Relaxed structures: Ta3Mo2

In Ta3Mo2, one Mo atom in 10 was replaced by V, Mn or Pb. All runs used one cell of 25 atoms, in which the atoms and the lattice relaxed.

Ta3Mo2 (I4/mmm), relaxed in r2SCAN+rVV10:
{"group": "I4/mmm", "cell": {"a": 3.223, "c": 16.122}, "sites": [["Mo", "4e", 0, 0, 0.4], ["Ta", "2a", 0, 0, 0], ["Ta", "4e", 0, 0, 0.1954]]}

Ta3Mo2 (I4/mmm), relaxed in HSE06:
{"group": "I4/mmm", "cell": {"a": 3.23, "c": 16.119}, "sites": [["Mo", "4e", 0, 0, 0.3999], ["Ta", "2a", 0, 0, 0], ["Ta", "4e", 0, 0, 0.1943]]}

Ta3Mo2 (I4/mmm), relaxed in HSE12:
{"group": "I4/mmm", "cell": {"a": 3.231, "c": 16.105}, "sites": [["Mo", "4e", 0, 0, 0.3997], ["Ta", "2a", 0, 0, 0], ["Ta", "4e", 0, 0, 0.1939]]}

V substituting for Mo in Ta3Mo2 (I4/mmm), 1 in 10, relaxed in r2SCAN:
{"group": "I4", "cell": {"a": 7.221, "c": 16.141}, "sites": [["Mo", "2a", 0, 0, 0.1984], ["Mo", "8c", 0.0999, 0.3, 0.7002], ["Mo", "8c", 0.103, 0.3009, 0.5001], ["Ta", "2a", 0, 0, 0.4047], ["Ta", "2a", 0, 0, 0.6002], ["Ta", "2a", 0, 0, 0.797], ["Ta", "8c", 0.1001, 0.3001, 0.295], ["Ta", "8c", 0.1003, 0.3001, 0.0998], ["Ta", "8c", 0.1005, 0.3001, 0.9051], ["V", "2a", 0, 0, 0.999]]}

V substituting for Mo in Ta3Mo2 (I4/mmm), 1 in 10, relaxed in PBEsol:
{"group": "I4", "cell": {"a": 7.173, "c": 16.043}, "sites": [["Mo", "2a", 0, 0, 0.1986], ["Mo", "8c", 0.0998, 0.2999, 0.7], ["Mo", "8c", 0.1027, 0.3009, 0.5001], ["Ta", "2a", 0, 0, 0.4043], ["Ta", "2a", 0, 0, 0.6001], ["Ta", "2a", 0, 0, 0.797], ["Ta", "8c", 0.0999, 0.3001, 0.2955], ["Ta", "8c", 0.1002, 0.2999, 0.0998], ["Ta", "8c", 0.1004, 0.2999, 0.9047], ["V", "2a", 0, 0, 0.9993]]}

V substituting for Mo in Ta3Mo2 (I4/mmm), 1 in 10, relaxed in r2SCAN+rVV10:
{"group": "I4", "cell": {"a": 7.201, "c": 16.101}, "sites": [["Mo", "2a", 0, 0, 0.1984], ["Mo", "8c", 0.0999, 0.3, 0.7001], ["Mo", "8c", 0.103, 0.3009, 0.5001], ["Ta", "2a", 0, 0, 0.4046], ["Ta", "2a", 0, 0, 0.6002], ["Ta", "2a", 0, 0, 0.7971], ["Ta", "8c", 0.1001, 0.3001, 0.2951], ["Ta", "8c", 0.1003, 0.3001, 0.0998], ["Ta", "8c", 0.1004, 0.3001, 0.905], ["V", "2a", 0, 0, 0.9991]]}

V substituting for Mo in Ta3Mo2 (I4/mmm), 1 in 10, relaxed in HSE06:
{"group": "I4", "cell": {"a": 7.224, "c": 16.068}, "sites": [["Mo", "2a", 0, 0, 0.1974], ["Mo", "8c", 0.1001, 0.3, 0.7006], ["Mo", "8c", 0.1029, 0.3009, 0.5002], ["Ta", "2a", 0, 0, 0.4057], ["Ta", "2a", 0, 0, 0.6007], ["Ta", "2a", 0, 0, 0.7974], ["Ta", "8c", 0.1006, 0.3, 0.2938], ["Ta", "8c", 0.1006, 0.3002, 0.0996], ["Ta", "8c", 0.1008, 0.3005, 0.9063], ["V", "2a", 0, 0, 0.9967]]}

V substituting for Mo in Ta3Mo2 (I4/mmm), 1 in 10, relaxed in HSE12:
{"group": "I4", "cell": {"a": 7.229, "c": 16.06}, "sites": [["Mo", "2a", 0, 0, 0.1959], ["Mo", "8c", 0.1004, 0.3002, 0.7011], ["Mo", "8c", 0.1033, 0.3009, 0.5006], ["Ta", "2a", 0, 0, 0.4063], ["Ta", "2a", 0, 0, 0.6013], ["Ta", "2a", 0, 0, 0.7991], ["Ta", "8c", 0.1009, 0.3007, 0.0995], ["Ta", "8c", 0.1011, 0.3, 0.2931], ["Ta", "8c", 0.1013, 0.302, 0.9069], ["V", "2a", 0, 0, 0.9927]]}

Mn substituting for Mo in Ta3Mo2 (I4/mmm), 1 in 10, relaxed in r2SCAN:
{"group": "I4", "cell": {"a": 7.188, "c": 16.157}, "sites": [["Mn", "2a", 0, 0, 0], ["Mo", "2a", 0, 0, 0.1989], ["Mo", "8c", 0.1004, 0.3001, 0.6999], ["Mo", "8c", 0.1015, 0.3011, 0.5002], ["Ta", "2a", 0, 0, 0.4048], ["Ta", "2a", 0, 0, 0.5998], ["Ta", "2a", 0, 0, 0.7958], ["Ta", "8c", 0.0981, 0.2963, 0.9058], ["Ta", "8c", 0.0984, 0.2971, 0.0989], ["Ta", "8c", 0.1001, 0.3, 0.2954]]}

Mn substituting for Mo in Ta3Mo2 (I4/mmm), 1 in 10, relaxed in PBEsol:
{"group": "I4", "cell": {"a": 7.143, "c": 16.044}, "sites": [["Mn", "2a", 0, 0, 0.8], ["Mo", "2a", 0, 0, 0.9989], ["Mo", "8c", 0.1003, 0.3001, 0.4998], ["Mo", "8c", 0.1015, 0.3011, 0.3003], ["Ta", "2a", 0, 0, 0.2043], ["Ta", "2a", 0, 0, 0.3998], ["Ta", "2a", 0, 0, 0.5963], ["Ta", "8c", 0.0984, 0.2967, 0.7053], ["Ta", "8c", 0.0986, 0.2973, 0.899], ["Ta", "8c", 0.1001, 0.3001, 0.0959]]}

Mn substituting for Mo in Ta3Mo2 (I4/mmm), 1 in 10, relaxed in r2SCAN+rVV10:
{"group": "I4", "cell": {"a": 7.169, "c": 16.112}, "sites": [["Mn", "2a", 0, 0, 0], ["Mo", "2a", 0, 0, 0.1989], ["Mo", "8c", 0.1003, 0.3001, 0.6998], ["Mo", "8c", 0.1015, 0.3011, 0.5002], ["Ta", "2a", 0, 0, 0.4047], ["Ta", "2a", 0, 0, 0.5998], ["Ta", "2a", 0, 0, 0.7959], ["Ta", "8c", 0.0981, 0.2963, 0.9057], ["Ta", "8c", 0.0984, 0.297, 0.0989], ["Ta", "8c", 0.1001, 0.3, 0.2955]]}

Mn substituting for Mo in Ta3Mo2 (I4/mmm), 1 in 10, relaxed in HSE06:
{"group": "I4", "cell": {"a": 7.182, "c": 16.133}, "sites": [["Mn", "2a", 0, 0, 0.0002], ["Mo", "2a", 0, 0, 0.1992], ["Mo", "8c", 0.1005, 0.3001, 0.7], ["Mo", "8c", 0.1011, 0.3009, 0.5002], ["Ta", "2a", 0, 0, 0.4058], ["Ta", "2a", 0, 0, 0.5998], ["Ta", "2a", 0, 0, 0.7945], ["Ta", "8c", 0.0977, 0.2958, 0.9069], ["Ta", "8c", 0.098, 0.2967, 0.0988], ["Ta", "8c", 0.1002, 0.3001, 0.2943]]}

Mn substituting for Mo in Ta3Mo2 (I4/mmm), 1 in 10, relaxed in HSE12:
{"group": "I4", "cell": {"a": 7.181, "c": 16.133}, "sites": [["Mn", "2a", 0, 0, 0.0004], ["Mo", "2a", 0, 0, 0.1994], ["Mo", "8c", 0.1006, 0.3001, 0.7], ["Mo", "8c", 0.1011, 0.3008, 0.5002], ["Ta", "2a", 0, 0, 0.4062], ["Ta", "2a", 0, 0, 0.5998], ["Ta", "2a", 0, 0, 0.794], ["Ta", "8c", 0.0975, 0.2958, 0.9073], ["Ta", "8c", 0.0979, 0.2968, 0.0988], ["Ta", "8c", 0.1003, 0.3002, 0.2939]]}

Pb substituting for Mo in Ta3Mo2 (I4/mmm), 1 in 10, relaxed in r2SCAN:
{"group": "I4", "cell": {"a": 7.258, "c": 16.353}, "sites": [["Mo", "2a", 0, 0, 0.1969], ["Mo", "8c", 0.1014, 0.2988, 0.7006], ["Mo", "8c", 0.1046, 0.2997, 0.5], ["Pb", "2a", 0, 0, 0.0018], ["Ta", "2a", 0, 0, 0.4035], ["Ta", "2a", 0, 0, 0.5994], ["Ta", "2a", 0, 0, 0.7972], ["Ta", "8c", 0.1026, 0.3139, 0.9024], ["Ta", "8c", 0.1038, 0.3126, 0.1033], ["Ta", "8c", 0.1042, 0.298, 0.294]]}

Pb substituting for Mo in Ta3Mo2 (I4/mmm), 1 in 10, relaxed in PBEsol:
{"group": "I4", "cell": {"a": 7.209, "c": 16.239}, "sites": [["Mo", "2a", 0, 0, 0.1973], ["Mo", "8c", 0.1014, 0.2989, 0.7007], ["Mo", "8c", 0.1037, 0.2994, 0.5001], ["Pb", "2a", 0, 0, 0.0015], ["Ta", "2a", 0, 0, 0.4031], ["Ta", "2a", 0, 0, 0.5996], ["Ta", "2a", 0, 0, 0.7973], ["Ta", "8c", 0.1025, 0.3126, 0.9021], ["Ta", "8c", 0.1035, 0.3117, 0.103], ["Ta", "8c", 0.1038, 0.2983, 0.2944]]}

Pb substituting for Mo in Ta3Mo2 (I4/mmm), 1 in 10, relaxed in r2SCAN+rVV10:
{"group": "I4", "cell": {"a": 7.237, "c": 16.305}, "sites": [["Mo", "2a", 0, 0, 0.9969], ["Mo", "8c", 0.1014, 0.2988, 0.5006], ["Mo", "8c", 0.1047, 0.2997, 0.3], ["Pb", "2a", 0, 0, 0.8017], ["Ta", "2a", 0, 0, 0.2035], ["Ta", "2a", 0, 0, 0.3994], ["Ta", "2a", 0, 0, 0.5973], ["Ta", "8c", 0.1025, 0.3135, 0.7024], ["Ta", "8c", 0.1037, 0.3123, 0.9032], ["Ta", "8c", 0.1041, 0.298, 0.0941]]}

Pb substituting for Mo in Ta3Mo2 (I4/mmm), 1 in 10, relaxed in HSE06:
{"group": "I4", "cell": {"a": 7.246, "c": 16.346}, "sites": [["Mo", "2a", 0, 0, 0.1964], ["Mo", "8c", 0.101, 0.2988, 0.7004], ["Mo", "8c", 0.1057, 0.3001, 0.5], ["Pb", "2a", 0, 0, 0.0021], ["Ta", "2a", 0, 0, 0.4044], ["Ta", "2a", 0, 0, 0.5991], ["Ta", "2a", 0, 0, 0.7964], ["Ta", "8c", 0.103, 0.3164, 0.9031], ["Ta", "8c", 0.1044, 0.2976, 0.2931], ["Ta", "8c", 0.1044, 0.3142, 0.1039]]}

Pb substituting for Mo in Ta3Mo2 (I4/mmm), 1 in 10, relaxed in HSE12:
{"group": "I4", "cell": {"a": 7.245, "c": 16.349}, "sites": [["Mo", "2a", 0, 0, 0.1963], ["Mo", "8c", 0.101, 0.2989, 0.7003], ["Mo", "8c", 0.1063, 0.3004, 0.4999], ["Pb", "2a", 0, 0, 0.0021], ["Ta", "2a", 0, 0, 0.4049], ["Ta", "2a", 0, 0, 0.599], ["Ta", "2a", 0, 0, 0.7961], ["Ta", "8c", 0.1033, 0.3175, 0.9033], ["Ta", "8c", 0.1044, 0.2974, 0.2928], ["Ta", "8c", 0.1047, 0.3148, 0.1041]]}
